Relaxed structures: MgCu8In3

One point defect at a time was put into MgCu8In3: Cu vacancy (site 1 of 4); In vacancy (next to 12 Cu, 3 In and 1 Mg). The perfect cell has 36 atoms. Its lattice was held, and the atoms relaxed.

MgCu8In3 (P3m1), relaxed in r2SCAN:
{"group": "P3m1", "cell": {"a": 5.042, "c": 7.856}, "sites": [["Cu", "1c", "2/3", "1/3", 0.0597], ["Cu", "1c", "2/3", "1/3", 0.5592], ["Cu", "3d", 0.0037, 0.5018, 0.8095], ["Cu", "3d", 0.3272, 0.1636, 0.3087], ["In", "1a", 0, 0, 0.6249], ["In", "1b", "1/3", "2/3", 0.114], ["In", "1b", "1/3", "2/3", 0.4971], ["Mg", "1a", 0, 0, 0.0003]]}

MgCu8In3 (P3m1), relaxed in PBEsol:
{"group": "P3m1", "cell": {"a": 5.015, "c": 7.842}, "sites": [["Cu", "1c", "2/3", "1/3", 0.0599], ["Cu", "1c", "2/3", "1/3", 0.5592], ["Cu", "3d", 0.0037, 0.5019, 0.8095], ["Cu", "3d", 0.3273, 0.1636, 0.3088], ["In", "1a", 0, 0, 0.6249], ["In", "1b", "1/3", "2/3", 0.1138], ["In", "1b", "1/3", "2/3", 0.497], ["Mg", "1a", 0, 0, 0.0003]]}

A neutral Cu vacancy (site 1 of 4) in MgCu8In3 (P3m1), 36-atom cell, relaxed in r2SCAN:
{"group": "P31m", "cell": {"a": 8.733, "c": 7.856}, "sites": [["Cu", "1a", 0, 0, 0.559], ["Cu", "2b", "1/3", "2/3", 0.0601], ["Cu", "2b", "1/3", "2/3", 0.5594], ["Cu", "3c", 0, 0.1649, 0.8151], ["Cu", "3c", 0, 0.8344, 0.3008], ["Cu", "6d", 0.1637, 0.6693, 0.3085], ["Cu", "6d", 0.1654, 0.4956, 0.8103], ["In", "3c", 0, 0.3286, 0.114], ["In", "3c", 0, 0.333, 0.4956], ["In", "3c", 0, 0.6679, 0.6267], ["Mg", "3c", 0, 0.663, 0.0008]]}

A neutral Cu vacancy (site 1 of 4) in MgCu8In3 (P3m1), 36-atom cell, relaxed in PBEsol:
{"group": "P31m", "cell": {"a": 8.685, "c": 7.842}, "sites": [["Cu", "1a", 0, 0, 0.5587], ["Cu", "2b", "1/3", "2/3", 0.0603], ["Cu", "2b", "1/3", "2/3", 0.5594], ["Cu", "3c", 0, 0.1648, 0.8156], ["Cu", "3c", 0, 0.8346, 0.2998], ["Cu", "6d", 0.1639, 0.6695, 0.3088], ["Cu", "6d", 0.1654, 0.4956, 0.8102], ["In", "3c", 0, 0.329, 0.114], ["In", "3c", 0, 0.3329, 0.4958], ["In", "3c", 0, 0.6679, 0.6266], ["Mg", "3c", 0, 0.6636, 0.0008]]}

A neutral In vacancy (next to 12 Cu, 3 In and 1 Mg) in MgCu8In3 (P3m1), 36-atom cell, relaxed in r2SCAN:
{"group": "P31m", "cell": {"a": 8.733, "c": 7.856}, "sites": [["Cu", "3c", 0, 0.1639, 0.2992], ["Cu", "3c", 0, 0.3325, 0.56], ["Cu", "3c", 0, 0.3403, 0.0576], ["Cu", "3c", 0, 0.5041, 0.804], ["Cu", "6d", 0.168, 0.8304, 0.814], ["Cu", "6d", 0.1689, 0.5032, 0.3097], ["In", "2b", "1/3", "2/3", 0.6153], ["In", "3c", 0, 0.6666, 0.1202], ["In", "3c", 0, 0.711, 0.5109], ["Mg", "1a", 0, 0, 0.9748], ["Mg", "2b", "1/3", "2/3", 0.0003]]}

A neutral In vacancy (next to 12 Cu, 3 In and 1 Mg) in MgCu8In3 (P3m1), 36-atom cell, relaxed in PBEsol:
{"group": "P31m", "cell": {"a": 8.685, "c": 7.842}, "sites": [["Cu", "3c", 0, 0.1641, 0.2993], ["Cu", "3c", 0, 0.3331, 0.5598], ["Cu", "3c", 0, 0.3404, 0.0579], ["Cu", "3c", 0, 0.5042, 0.8042], ["Cu", "6d", 0.168, 0.8305, 0.814], ["Cu", "6d", 0.1685, 0.5036, 0.3097], ["In", "2b", "1/3", "2/3", 0.6149], ["In", "3c", 0, 0.667, 0.1204], ["In", "3c", 0, 0.7113, 0.5113], ["Mg", "1a", 0, 0, 0.9733], ["Mg", "2b", "1/3", "2/3", 0]]}
